Relaxed structures: HfCrPt6

One point defect at a time was put into HfCrPt6: Cr vacancy; Cr-on-Pt antisite (next to 4 Hf and 8 Pt); Pt vacancy (next to 2 Cr, 2 Hf and 8 Pt). The perfect cell has 32 atoms. Its lattice was held, and the atoms relaxed.

HfCrPt6 (P4/mmm), spin-polarized, relaxed in r2SCAN:
{"group": "P4/mmm", "cell": {"a": 3.957, "c": 7.923}, "sites": [["Cr", "1b", 0, 0, 0.5], ["Hf", "1a", 0, 0, 0], ["Pt", "1c", 0.5, 0.5, 0], ["Pt", "1d", 0.5, 0.5, 0.5], ["Pt", "4i", 0, 0.5, 0.2526]]}

A neutral Cr vacancy in HfCrPt6 (P4/mmm), 32-atom cell, spin-polarized, relaxed in r2SCAN:
{"group": "I4/mmm", "cell": {"a": 7.914, "c": 15.847}, "sites": [["Cr", "2a", 0, 0, 0], ["Cr", "4c", 0, 0.5, 0], ["Hf", "4d", 0, 0.5, 0.25], ["Hf", "4e", 0, 0, 0.2516], ["Pt", "8f", 0.25, 0.25, 0.25], ["Pt", "8h", 0.2473, 0.2473, 0], ["Pt", "16n", 0, 0.2478, 0.3787], ["Pt", "16n", 0, 0.2509, 0.1241]]}

A neutral Cr vacancy in HfCrPt6 (P4/mmm), 32-atom cell, spin-polarized, relaxed in PBEsol:
{"group": "I4/mmm", "cell": {"a": 7.858, "c": 15.731}, "sites": [["Cr", "2a", 0, 0, 0], ["Cr", "4c", 0, 0.5, 0], ["Hf", "4d", 0, 0.5, 0.25], ["Hf", "4e", 0, 0, 0.252], ["Pt", "8f", 0.25, 0.25, 0.25], ["Pt", "8h", 0.2466, 0.2466, 0], ["Pt", "16n", 0, 0.2495, 0.3796], ["Pt", "16n", 0, 0.25, 0.1229]]}

A neutral Cr-on-Pt antisite (next to 4 Hf and 8 Pt) in HfCrPt6 (P4/mmm), 32-atom cell, spin-polarized, relaxed in r2SCAN:
{"group": "I4/mmm", "cell": {"a": 7.914, "c": 15.847}, "sites": [["Cr", "2b", 0, 0, 0.5], ["Cr", "8f", 0.25, 0.25, 0.25], ["Hf", "8h", 0.245, 0.245, 0], ["Pt", "2a", 0, 0, 0], ["Pt", "4c", 0, 0.5, 0], ["Pt", "4d", 0, 0.5, 0.25], ["Pt", "4e", 0, 0, 0.2524], ["Pt", "16n", 0, 0.2481, 0.3774], ["Pt", "16n", 0, 0.2503, 0.1274]]}

A neutral Cr-on-Pt antisite (next to 4 Hf and 8 Pt) in HfCrPt6 (P4/mmm), 32-atom cell, spin-polarized, relaxed in PBEsol:
{"group": "I4/mmm", "cell": {"a": 7.858, "c": 15.731}, "sites": [["Cr", "2b", 0, 0, 0.5], ["Cr", "8f", 0.25, 0.25, 0.25], ["Hf", "8h", 0.2459, 0.2459, 0], ["Pt", "2a", 0, 0, 0], ["Pt", "4c", 0, 0.5, 0], ["Pt", "4d", 0, 0.5, 0.25], ["Pt", "4e", 0, 0, 0.2521], ["Pt", "16n", 0, 0.248, 0.3764], ["Pt", "16n", 0, 0.2502, 0.1283]]}

A neutral Pt vacancy (next to 2 Cr, 2 Hf and 8 Pt) in HfCrPt6 (P4/mmm), 32-atom cell, spin-polarized, relaxed in r2SCAN:
{"group": "Imm2", "cell": {"a": 7.914, "b": 7.914, "c": 15.847}, "sites": [["Cr", "4d", 0, 0.2387, 0.7544], ["Cr", "4d", 0, 0.2503, 0.2497], ["Hf", "4d", 0, 0.2447, 0.9963], ["Hf", "4d", 0, 0.2504, 0.5009], ["Pt", "2a", 0, 0, 0.1255], ["Pt", "2a", 0, 0, 0.375], ["Pt", "2a", 0, 0, 0.6269], ["Pt", "2b", 0, 0.5, 0.1212], ["Pt", "2b", 0, 0.5, 0.3747], ["Pt", "2b", 0, 0.5, 0.6298], ["Pt", "2b", 0, 0.5, 0.8725], ["Pt", "4c", 0.2475, 0, 0.9988], ["Pt", "4c", 0.2479, 0, 0.2511], ["Pt", "4c", 0.2493, 0.5, 0.2514], ["Pt", "4c", 0.2499, 0, 0.4989], ["Pt", "8e", 0.2462, 0.2457, 0.873], ["Pt", "8e", 0.2491, 0.2503, 0.6267]]}

A neutral Pt vacancy (next to 2 Cr, 2 Hf and 8 Pt) in HfCrPt6 (P4/mmm), 32-atom cell, spin-polarized, relaxed in PBEsol:
{"group": "Imm2", "cell": {"a": 7.858, "b": 7.858, "c": 15.731}, "sites": [["Cr", "4d", 0, 0.2493, 0.2497], ["Cr", "4d", 0, 0.2598, 0.7539], ["Hf", "4d", 0, 0.2498, 0.5008], ["Hf", "4d", 0, 0.2559, 0.9962], ["Pt", "2a", 0, 0, 0.1235], ["Pt", "2a", 0, 0, 0.3729], ["Pt", "2a", 0, 0, 0.6302], ["Pt", "2a", 0, 0, 0.8713], ["Pt", "2b", 0, 0.5, 0.1267], ["Pt", "2b", 0, 0.5, 0.3736], ["Pt", "2b", 0, 0.5, 0.6279], ["Pt", "4c", 0.2477, 0.5, 0.7516], ["Pt", "4c", 0.2481, 0.5, 0.2509], ["Pt", "4c", 0.2486, 0.5, 0.9989], ["Pt", "4c", 0.2495, 0, 0.9991], ["Pt", "8e", 0.2465, 0.2536, 0.8721], ["Pt", "8e", 0.2497, 0.2498, 0.6277]]}
